Relaxed structures from a DFT study of InP (F-43m) with Ge on 6.25% of the P sites (1.2×10²¹ cm⁻³); periodic array of neutral dopants, at the undoped r2SCAN+rVV10 lattice

They can include metastable forms, forms that only their symmetry keeps from distorting, and reference structures, such as a clean host or a free molecule. Many lattices were held, and may come from another functional.

A doped cell (GeIn16P15), relaxed in r2SCAN on the undoped crystal's lattice:
{"group": "I-43m", "cell": {"a": 11.771}, "sites": [["Ge", "2a", 0, 0, 0], ["In", "8c", 0.1262, 0.1262, 0.8738], ["In", "24g", 0.1243, 0.1243, 0.3744], ["P", "6b", 0, 0, 0.5], ["P", "24g", 0.0004, 0.2512, 0.7488]]}
